Relaxed structures: La2NbAsO8

Biaxial strain was applied to La2NbAsO8 in the (100) plane. Positive strain is tensile. The atoms and the rest of the lattice relaxed, so that the only stress is the imposed one.

La2NbAsO8 (I-4m2), relaxed in r2SCAN (our DFT code):
{"group": "I-4m2", "cell": {"a": 7.504, "c": 6.728}, "sites": [["As", "2b", 0, 0, 0.5], ["La", "2a", 0, 0, 0], ["La", "2c", 0, 0.5, 0.25], ["Nb", "2d", 0, 0.5, 0.75], ["O", "8i", 0, 0.1752, 0.3405], ["O", "8i", 0, 0.3161, 0.9318]]}

La2NbAsO8 (I-4m2), relaxed in BEEF-vdW (VASP):
{"group": "I-4m2", "cell": {"a": 7.581, "c": 6.796}, "sites": [["As", "2b", 0, 0, 0.5], ["La", "2a", 0, 0, 0], ["La", "2c", 0, 0.5, 0.25], ["Nb", "2d", 0, 0.5, 0.75], ["O", "8i", 0, 0.1758, 0.338], ["O", "8i", 0, 0.3164, 0.9304]]}

La2NbAsO8 (I-4m2), -1% biaxial strain in the (100) plane, relaxed in r2SCAN (our DFT code):
{"group": "Imm2", "cell": {"a": 7.429, "b": 7.551, "c": 6.66}, "sites": [["As", "2a", 0, 0, 0.4983], ["La", "2a", 0, 0, 0.9988], ["La", "2b", 0, 0.5, 0.2511], ["Nb", "2b", 0, 0.5, 0.7523], ["O", "4c", 0.1766, 0, 0.6593], ["O", "4c", 0.1846, 0.5, 0.568], ["O", "4d", 0, 0.1749, 0.3394], ["O", "4d", 0, 0.3159, 0.933]]}

La2NbAsO8 (I-4m2), -1% biaxial strain in the (100) plane, relaxed in PBEsol (our DFT code):
{"group": "Imm2", "cell": {"a": 7.396, "b": 7.519, "c": 6.613}, "sites": [["As", "2a", 0, 0, 0.4982], ["La", "2a", 0, 0, 0.9988], ["La", "2b", 0, 0.5, 0.2513], ["Nb", "2b", 0, 0.5, 0.7524], ["O", "4c", 0.1778, 0, 0.6621], ["O", "4c", 0.185, 0.5, 0.5666], ["O", "4d", 0, 0.1761, 0.3364], ["O", "4d", 0, 0.3156, 0.9346]]}

La2NbAsO8 (I-4m2), -1% biaxial strain in the (100) plane, relaxed in BEEF-vdW (VASP):
{"group": "Imm2", "cell": {"a": 7.505, "b": 7.628, "c": 6.728}, "sites": [["As", "2a", 0, 0, 0.4985], ["La", "2a", 0, 0, 0.9992], ["La", "2b", 0, 0.5, 0.251], ["Nb", "2b", 0, 0.5, 0.7519], ["O", "4c", 0.1772, 0, 0.6621], ["O", "4c", 0.1844, 0.5, 0.5692], ["O", "4d", 0, 0.1755, 0.3371], ["O", "4d", 0, 0.3164, 0.9314]]}

La2NbAsO8 (I-4m2), +1% biaxial strain in the (100) plane, relaxed in r2SCAN (our DFT code):
{"group": "Imm2", "cell": {"a": 7.457, "b": 7.579, "c": 6.795}, "sites": [["As", "2a", 0, 0, 0.4986], ["La", "2a", 0, 0, 0.999], ["La", "2b", 0, 0.5, 0.2509], ["Nb", "2b", 0, 0.5, 0.7519], ["O", "4c", 0.1756, 0, 0.6585], ["O", "4c", 0.1838, 0.5, 0.5693], ["O", "4d", 0, 0.1739, 0.3407], ["O", "4d", 0, 0.317, 0.9314]]}

La2NbAsO8 (I-4m2), +1% biaxial strain in the (100) plane, relaxed in PBEsol (our DFT code):
{"group": "Imm2", "cell": {"a": 7.424, "b": 7.546, "c": 6.747}, "sites": [["As", "2a", 0, 0, 0.4985], ["La", "2a", 0, 0, 0.9989], ["La", "2b", 0, 0.5, 0.251], ["Nb", "2b", 0, 0.5, 0.752], ["O", "4c", 0.1768, 0, 0.6614], ["O", "4c", 0.1841, 0.5, 0.5678], ["O", "4d", 0, 0.175, 0.3376], ["O", "4d", 0, 0.3166, 0.9329]]}

La2NbAsO8 (I-4m2), +1% biaxial strain in the (100) plane, relaxed in BEEF-vdW (VASP):
{"group": "Imm2", "cell": {"a": 7.533, "b": 7.656, "c": 6.864}, "sites": [["As", "2a", 0, 0, 0.4988], ["La", "2a", 0, 0, 0.9993], ["La", "2b", 0, 0.5, 0.2507], ["Nb", "2b", 0, 0.5, 0.7516], ["O", "4c", 0.1762, 0, 0.6612], ["O", "4c", 0.1837, 0.5, 0.5706], ["O", "4d", 0, 0.1745, 0.3384], ["O", "4d", 0, 0.3173, 0.9296]]}

La2NbAsO8 (I-4m2), +2% biaxial strain in the (100) plane, relaxed in r2SCAN (our DFT code):
{"group": "Imm2", "cell": {"a": 7.411, "b": 7.654, "c": 6.862}, "sites": [["As", "2a", 0, 0, 0.4975], ["La", "2a", 0, 0, 0.9981], ["La", "2b", 0, 0.5, 0.2515], ["Nb", "2b", 0, 0.5, 0.7535], ["O", "4c", 0.1761, 0, 0.6576], ["O", "4c", 0.1839, 0.5, 0.5703], ["O", "4d", 0, 0.1726, 0.3412], ["O", "4d", 0, 0.3179, 0.9306]]}

La2NbAsO8 (I-4m2), +2% biaxial strain in the (100) plane, relaxed in PBEsol (our DFT code):
{"group": "Imm2", "cell": {"a": 7.378, "b": 7.62, "c": 6.814}, "sites": [["As", "2a", 0, 0, 0.4973], ["La", "2a", 0, 0, 0.9981], ["La", "2b", 0, 0.5, 0.2517], ["Nb", "2b", 0, 0.5, 0.7537], ["O", "4c", 0.1772, 0, 0.6605], ["O", "4c", 0.1842, 0.5, 0.5689], ["O", "4d", 0, 0.1737, 0.338], ["O", "4d", 0, 0.3175, 0.9322]]}

La2NbAsO8 (I-4m2), +2% biaxial strain in the (100) plane, relaxed in BEEF-vdW (VASP):
{"group": "Imm2", "cell": {"a": 7.487, "b": 7.732, "c": 6.932}, "sites": [["As", "2a", 0, 0, 0.4978], ["La", "2a", 0, 0, 0.9984], ["La", "2b", 0, 0.5, 0.2512], ["Nb", "2b", 0, 0.5, 0.753], ["O", "4c", 0.1767, 0, 0.6605], ["O", "4c", 0.184, 0.5, 0.5715], ["O", "4d", 0, 0.1732, 0.3391], ["O", "4d", 0, 0.3183, 0.9287]]}

La2NbAsO8 (I-4m2), +2% biaxial strain in the (100) plane, other dimensions held, relaxed in r2SCAN (our DFT code):
{"group": "Imm2", "cell": {"a": 7.504, "b": 7.654, "c": 6.862}, "sites": [["As", "2a", 0, 0, 0.4987], ["La", "2a", 0, 0, 0.9991], ["La", "2b", 0, 0.5, 0.2506], ["Nb", "2b", 0, 0.5, 0.7519], ["O", "4c", 0.1746, 0, 0.6583], ["O", "4c", 0.183, 0.5, 0.5699], ["O", "4d", 0, 0.1723, 0.3413], ["O", "4d", 0, 0.3183, 0.9304]]}

La2NbAsO8 (I-4m2), +2% biaxial strain in the (100) plane, other dimensions held, relaxed in PBEsol (our DFT code):
{"group": "Imm2", "cell": {"a": 7.471, "b": 7.62, "c": 6.814}, "sites": [["As", "2a", 0, 0, 0.4985], ["La", "2a", 0, 0, 0.9991], ["La", "2b", 0, 0.5, 0.2508], ["Nb", "2b", 0, 0.5, 0.752], ["O", "4c", 0.1757, 0, 0.6612], ["O", "4c", 0.1833, 0.5, 0.5685], ["O", "4d", 0, 0.1734, 0.3381], ["O", "4d", 0, 0.318, 0.9319]]}

La2NbAsO8 (I-4m2), +2% biaxial strain in the (100) plane, other dimensions held, relaxed in BEEF-vdW (VASP):
{"group": "Imm2", "cell": {"a": 7.581, "b": 7.732, "c": 6.932}, "sites": [["As", "2a", 0, 0, 0.4989], ["La", "2a", 0, 0, 0.9994], ["La", "2b", 0, 0.5, 0.2503], ["Nb", "2b", 0, 0.5, 0.7516], ["O", "4c", 0.1752, 0, 0.6611], ["O", "4c", 0.183, 0.5, 0.5713], ["O", "4d", 0, 0.173, 0.339], ["O", "4d", 0, 0.3187, 0.9286]]}
